Relaxed structures: SnSe2

In SnSe2, every Sn atom was replaced by Zr or Hf. Each began in the structure of SnSe2, and the atoms and the lattice relaxed within its symmetry.

ZrSe2 (P-3m1), relaxed in PBE+D3(BJ) (GPAW):
{"group": "P-3m1", "cell": {"a": 3.732, "c": 6.018}, "sites": [["Se", "2d", "1/3", "2/3", 0.2653], ["Zr", "1a", 0, 0, 0]]}

ZrSe2 (P-3m1), held on the lattice of SnSe2, relaxed in PBE+D3(BJ) (GPAW):
{"group": "P-3m1", "cell": {"a": 3.835, "c": 5.999}, "sites": [["Se", "2d", "1/3", "2/3", 0.2587], ["Zr", "1a", 0, 0, 0]]}
